Computed properties of Fe8CN (Fm-3m)

This crystal was built from Fe4N (Pm-3m) by replacing 50% of the N by C in an ordered pattern.

Method
Structure relaxed by PBE in the program VASP. Relaxed separately: the machine-learned potential MACE-MPA-0 and r2SCAN+rVV10 (VASP).

Computing times, on virtual CPUs of a shared server
Method | k-points | One run
PBE (VASP) | 8×8×8 | 3.3 min on 2 CPUs
r2SCAN+rVV10 (VASP) | 8×8×8 | 3.1 min on 16 CPUs
MACE-MPA-0 | n/a | under 1 s on 1 CPU
One run is the wall time to compute the 10-atom cell from scratch, at fixed geometry with those k-points, plus any analysis of its bands, orbitals and charges, which differs between methods.

The density of states is a broadened average over interpolated bands, and can be 20% or more from the value at the Fermi level itself. The formation energy's elemental references include diamond-cubic C. The spins were started parallel, and another order may lie lower.

Properties
Formation energy (eV/atom): PBE gives 0.042, MACE-MPA-0 gives 0.021
Spin moment per atom (μB): PBE gives 1.88, r2SCAN+rVV10 gives 2.17
Volume per atom (Å³): PBE gives 10.87, MACE-MPA-0 gives 10.73, r2SCAN+rVV10 gives 10.98
Bulk modulus (GPa): MACE-MPA-0 gives 225
Density of states within 0.4 eV of E_F (states/eV per atom): PBE gives 1.08, r2SCAN+rVV10 gives 0.72

It has no band gap in PBE, and the states at the Fermi level are mainly Fe d.

Stability
At 0 K, PBE finds no imaginary vibration at the zone centre. In PBE it is unstable against its elements.

Structure
The crystal is cubic (Fm-3m). Its primitive cell in fractional coordinates:
a, b, c = 5.357, 5.357, 5.357 Å; α, β, γ = 60°, 90°, 60°
C 0.25 0.5 0.75
N 0.75 0.5 0.25
Fe 0.9997 0.5 0.0003
Fe 0.5003 0.5 0.4997
Fe 0.9997 0.5 0.4997
Fe 0.5003 0.5 0.0003
Fe 0.5003 0.9993 0.0003
Fe 0.9997 0.0007 0.4997
Fe 0 0 0
Fe 0.5 0 0.5